Relaxed structures: RhCo2Al3

Films of RhCo2Al3 with (110) faces were cut to different thicknesses. Each has the bulk's composition, and bare surfaces. The in-plane lattice was held at the bulk's, and all atoms relaxed.

The (110) surface of RhCo2Al3 (P4/mmm), 4.1 Å film, spin-polarized, relaxed in PBEsol:
12
Lattice="8.5965 0 0 0 4.0765 0 0 0 15.0383" pbc="T T F"
Al 4.298 0 6.305
Al 1.466 0 6.391
Al 7.13 0 6.391
Rh 0 2.038 6.524
Co 2.943 2.038 6.702
Co 5.653 2.038 6.702
Co 2.943 0 8.336
Co 5.653 0 8.336
Rh 0 0 8.514
Al 1.466 2.038 8.648
Al 7.13 2.038 8.648
Al 4.298 2.038 8.733

The (110) surface of RhCo2Al3 (P4/mmm), 4.1 Å film, spin-polarized, relaxed in r2SCAN (doubtful):
12
Lattice="8.5782 0 0 0 4.0943 0 0 0 15.0383" pbc="T T F"
Al 1.408 0 6.385
Al 4.289 0 6.353
Al 7.17 0 6.385
Rh 0 2.047 6.499
Co 2.877 2.047 6.655
Co 5.702 2.047 6.655
Co 2.877 0 8.383
Co 5.702 0 8.383
Rh 0 0 8.54
Al 1.408 2.047 8.653
Al 4.289 2.047 8.685
Al 7.17 2.047 8.653

The (110) surface of RhCo2Al3 (P4/mmm), 6.1 Å film, spin-polarized, relaxed in PBEsol:
18
Lattice="8.5965 0 0 0 4.0765 0 0 0 17.0767" pbc="T T F"
Al 1.523 0 6.43
Al 7.073 0 6.43
Al 4.298 0 6.468
Rh 0 2.038 6.518
Co 2.925 2.038 6.615
Co 5.671 2.038 6.615
Rh 0 0 8.538
Co 2.896 0 8.538
Co 5.7 0 8.538
Al 1.501 2.038 8.538
Al 4.298 2.038 8.538
Al 7.095 2.038 8.538
Co 2.925 2.038 10.462
Co 5.671 2.038 10.462
Al 1.523 0 10.647
Al 4.298 0 10.609
Al 7.073 0 10.647
Rh 0 2.038 10.559

The (110) surface of RhCo2Al3 (P4/mmm), 6.1 Å film, spin-polarized, relaxed in r2SCAN (doubtful):
18
Lattice="8.5782 0 0 0 4.0943 0 0 0 17.0767" pbc="T T F"
Al 1.511 0 6.445
Al 7.067 0 6.445
Al 4.289 0 6.498
Rh 0 2.047 6.502
Co 2.912 2.047 6.558
Co 5.666 2.047 6.558
Rh 0 0 8.538
Co 2.891 0 8.538
Co 5.687 0 8.538
Al 1.508 2.047 8.538
Al 4.289 2.047 8.538
Al 7.07 2.047 8.538
Co 2.912 2.047 10.518
Co 5.666 2.047 10.518
Al 1.511 0 10.632
Al 4.289 0 10.579
Al 7.067 0 10.632
Rh 0 2.047 10.574

The (110) surface of RhCo2Al3 (P4/mmm), 8.2 Å film, spin-polarized, relaxed in PBEsol:
24
Lattice="8.5965 0 0 0 4.0765 0 0 0 19.115" pbc="T T F"
Al 1.529 0 6.406
Al 7.068 0 6.406
Al 4.298 0 6.458
Rh 0 2.038 6.512
Co 2.941 2.038 6.626
Co 5.656 2.038 6.626
Rh 0 0 8.54
Al 1.511 2.038 8.523
Al 7.086 2.038 8.523
Co 2.895 0 8.56
Co 5.701 0 8.56
Al 4.298 2.038 8.573
Al 4.298 0 10.542
Al 1.511 0 10.592
Al 7.086 0 10.592
Rh 0 2.038 10.575
Co 2.895 2.038 10.555
Co 5.701 2.038 10.555
Co 2.941 0 12.489
Co 5.656 0 12.489
Rh 0 0 12.603
Al 1.529 2.038 12.709
Al 4.298 2.038 12.657
Al 7.068 2.038 12.709

The (110) surface of RhCo2Al3 (P4/mmm), 8.2 Å film, spin-polarized, relaxed in r2SCAN (doubtful):
24
Lattice="8.5782 0 0 0 4.0943 0 0 0 19.115" pbc="T T F"
Al 1.512 0 6.444
Al 7.066 0 6.444
Al 4.289 0 6.527
Rh 0 2.047 6.479
Co 2.919 2.047 6.549
Co 5.659 2.047 6.549
Al 1.515 2.047 8.497
Al 4.289 2.047 8.533
Al 7.063 2.047 8.497
Rh 0 0 8.551
Co 2.888 0 8.581
Co 5.69 0 8.581
Co 2.888 2.047 10.534
Co 5.69 2.047 10.534
Al 1.515 0 10.618
Al 4.289 0 10.582
Al 7.063 0 10.618
Rh 0 2.047 10.564
Rh 0 0 12.636
Co 2.919 0 12.566
Co 5.659 0 12.566
Al 4.289 2.047 12.588
Al 1.512 2.047 12.671
Al 7.066 2.047 12.671
